Relaxed structures: Mo2SSe3

In Mo2SSe3, a fraction x of the S atoms was replaced by Te. Every composition used one cell of 12 atoms with 2 of these sites, and the atoms and the lattice relaxed.

Mo2SSe3 (C2/m), relaxed in r2SCAN+D3(BJ) (our DFT code):
{"group": "C2/m", "cell": {"a": 26.376, "b": 3.267, "c": 5.656, "beta": 101.95}, "sites": [["Mo", "4i", 0.127, 0.5, 0.9527], ["Mo", "4i", 0.1271, 0, 0.4597], ["S", "4i", 0.1855, 0, 0.8465], ["Se", "4i", 0.0615, 0, 0.7266], ["Se", "4i", 0.0629, 0.5, 0.2273], ["Se", "4i", 0.1916, 0.5, 0.3511]]}

Mo2SSe3 (C2/m), relaxed in rVV10 (our DFT code):
{"group": "C2/m", "cell": {"a": 26.59, "b": 3.32, "c": 5.747, "beta": 101.92}, "sites": [["Mo", "4i", 0.1271, 0.5, 0.9515], ["Mo", "4i", 0.1272, 0, 0.4589], ["S", "4i", 0.1859, 0, 0.8452], ["Se", "4i", 0.0608, 0, 0.7256], ["Se", "4i", 0.0624, 0.5, 0.2262], ["Se", "4i", 0.1925, 0.5, 0.35]]}

Mo2SSe3 (C2/m), relaxed in BEEF-vdW (VASP):
{"group": "C2/m", "cell": {"a": 28.125, "b": 3.298, "c": 5.708, "beta": 101.22}, "sites": [["Mo", "4i", 0.1272, 0.5, 0.9525], ["Mo", "4i", 0.1273, 0, 0.4596], ["S", "4i", 0.1822, 0, 0.8425], ["Se", "4i", 0.0651, 0, 0.7302], ["Se", "4i", 0.0665, 0.5, 0.2309], ["Se", "4i", 0.1885, 0.5, 0.3475]]}

Mo2SSe3 (C2/m), relaxed in r2SCAN+rVV10 (our DFT code):
{"group": "C2/m", "cell": {"a": 26.541, "b": 3.271, "c": 5.663, "beta": 101.84}, "sites": [["Mo", "4i", 0.1269, 0.5, 0.9528], ["Mo", "4i", 0.1271, 0, 0.4597], ["S", "4i", 0.1851, 0, 0.846], ["Se", "4i", 0.0618, 0, 0.7272], ["Se", "4i", 0.0632, 0.5, 0.2279], ["Se", "4i", 0.1913, 0.5, 0.3506]]}

Mo2SSe3 (C2/m), relaxed in HSE06+D3(BJ) (our DFT code):
{"group": "C2/m", "cell": {"a": 25.366, "b": 3.2, "c": 5.54, "beta": 102.22}, "sites": [["Mo", "4i", 0.1268, 0.5, 0.9532], ["Mo", "4i", 0.1269, 0, 0.4596], ["S", "4i", 0.1878, 0, 0.8495], ["Se", "4i", 0.0588, 0, 0.7242], ["Se", "4i", 0.06, 0.5, 0.2246], ["Se", "4i", 0.194, 0.5, 0.3538]]}

Mo4TeSSe6 (Cm), relaxed in rVV10 (our DFT code):
{"group": "Cm", "cell": {"a": 27.004, "b": 3.368, "c": 5.822, "beta": 101.67}, "sites": [["Mo", "2a", 0.1222, 0.5, 0.2782], ["Mo", "2a", 0.1225, 0, 0.7854], ["Mo", "2a", 0.3748, 0, 0.7119], ["Mo", "2a", 0.3748, 0.5, 0.2191], ["S", "2a", 0.3177, 0.5, 0.4948], ["Se", "2a", 0.0583, 0.5, 0.8873], ["Se", "2a", 0.0597, 0, 0.3906], ["Se", "2a", 0.1862, 0.5, 0.0086], ["Se", "2a", 0.311, 0, 0.9898], ["Se", "2a", 0.4381, 0, 0.1076], ["Se", "2a", 0.4395, 0.5, 0.6102], ["Te", "2a", 0.1952, 0, 0.5164]]}

Mo4TeSSe6 (Cm), relaxed in BEEF-vdW (VASP):
{"group": "Cm", "cell": {"a": 28.422, "b": 3.344, "c": 5.783, "beta": 101.0}, "sites": [["Mo", "2a", 0.123, 0.5, 0.2792], ["Mo", "2a", 0.1232, 0, 0.7863], ["Mo", "2a", 0.3743, 0.5, 0.2184], ["Mo", "2a", 0.3743, 0, 0.7112], ["S", "2a", 0.3205, 0.5, 0.4976], ["Se", "2a", 0.0627, 0.5, 0.8917], ["Se", "2a", 0.064, 0, 0.3948], ["Se", "2a", 0.1832, 0.5, 0.0058], ["Se", "2a", 0.3142, 0, 0.9919], ["Se", "2a", 0.4339, 0, 0.1036], ["Se", "2a", 0.4352, 0.5, 0.6058], ["Te", "2a", 0.1916, 0, 0.5138]]}

Mo4TeSSe6 (Cm), relaxed in r2SCAN+rVV10 (our DFT code):
{"group": "Cm", "cell": {"a": 26.941, "b": 3.317, "c": 5.736, "beta": 101.61}, "sites": [["Mo", "2a", 0.1223, 0.5, 0.2788], ["Mo", "2a", 0.1225, 0, 0.7863], ["Mo", "2a", 0.3749, 0, 0.7115], ["Mo", "2a", 0.3749, 0.5, 0.2182], ["S", "2a", 0.3183, 0.5, 0.4942], ["Se", "2a", 0.0593, 0.5, 0.8885], ["Se", "2a", 0.0607, 0, 0.3918], ["Se", "2a", 0.1853, 0.5, 0.0089], ["Se", "2a", 0.3121, 0, 0.9896], ["Se", "2a", 0.4372, 0, 0.1066], ["Se", "2a", 0.4385, 0.5, 0.6089], ["Te", "2a", 0.1941, 0, 0.5168]]}

Mo4TeSSe6 (Cm), relaxed in HSE06+D3(BJ) (our DFT code):
{"group": "Cm", "cell": {"a": 25.725, "b": 3.241, "c": 5.604, "beta": 101.93}, "sites": [["Mo", "2a", 0.1223, 0.5, 0.2802], ["Mo", "2a", 0.1227, 0, 0.7869], ["Mo", "2a", 0.3746, 0, 0.7109], ["Mo", "2a", 0.3748, 0.5, 0.2166], ["S", "2a", 0.3154, 0.5, 0.4897], ["Se", "2a", 0.0566, 0.5, 0.8863], ["Se", "2a", 0.0577, 0, 0.3897], ["Se", "2a", 0.1885, 0.5, 0.0135], ["Se", "2a", 0.309, 0, 0.9861], ["Se", "2a", 0.4401, 0, 0.1086], ["Se", "2a", 0.4412, 0.5, 0.611], ["Te", "2a", 0.1973, 0, 0.5205]]}

Mo2TeSe3 (C2/m), relaxed in r2SCAN+D3(BJ) (our DFT code):
{"group": "C2/m", "cell": {"a": 27.382, "b": 3.359, "c": 5.808, "beta": 101.4}, "sites": [["Mo", "4i", 0.1198, 0, 0.44], ["Mo", "4i", 0.1199, 0.5, 0.9495], ["Se", "4i", 0.0582, 0.5, 0.2217], ["Se", "4i", 0.06, 0, 0.7217], ["Se", "4i", 0.1811, 0.5, 0.336], ["Te", "4i", 0.1893, 0, 0.8413]]}

Mo2TeSe3 (C2/m), relaxed in rVV10 (our DFT code):
{"group": "C2/m", "cell": {"a": 27.609, "b": 3.416, "c": 5.906, "beta": 101.33}, "sites": [["Mo", "4i", 0.1197, 0, 0.4391], ["Mo", "4i", 0.1198, 0.5, 0.9487], ["Se", "4i", 0.0575, 0.5, 0.221], ["Se", "4i", 0.0593, 0, 0.7211], ["Se", "4i", 0.1817, 0.5, 0.335], ["Te", "4i", 0.1899, 0, 0.8401]]}

Mo2TeSe3 (C2/m), relaxed in BEEF-vdW (VASP):
{"group": "C2/m", "cell": {"a": 28.977, "b": 3.392, "c": 5.865, "beta": 100.69}, "sites": [["Mo", "4i", 0.1211, 0, 0.4404], ["Mo", "4i", 0.1211, 0.5, 0.9493], ["Se", "4i", 0.0623, 0.5, 0.2253], ["Se", "4i", 0.0639, 0, 0.7251], ["Se", "4i", 0.1795, 0.5, 0.3322], ["Te", "4i", 0.1874, 0, 0.838]]}

Mo2TeSe3 (C2/m), relaxed in r2SCAN+rVV10 (our DFT code):
{"group": "C2/m", "cell": {"a": 27.547, "b": 3.363, "c": 5.817, "beta": 101.33}, "sites": [["Mo", "4i", 0.1198, 0, 0.4403], ["Mo", "4i", 0.1199, 0.5, 0.9497], ["Se", "4i", 0.0586, 0.5, 0.2223], ["Se", "4i", 0.0603, 0, 0.7222], ["Se", "4i", 0.1808, 0.5, 0.3358], ["Te", "4i", 0.189, 0, 0.8412]]}

Mo2TeSe3 (C2/m), relaxed in HSE06+D3(BJ) (our DFT code):
{"group": "C2/m", "cell": {"a": 26.237, "b": 3.282, "c": 5.677, "beta": 101.78}, "sites": [["Mo", "4i", 0.1203, 0, 0.4423], ["Mo", "4i", 0.1205, 0.5, 0.9518], ["Se", "4i", 0.0561, 0.5, 0.2205], ["Se", "4i", 0.0577, 0, 0.7206], ["Se", "4i", 0.1848, 0.5, 0.3424], ["Te", "4i", 0.1927, 0, 0.8465]]}
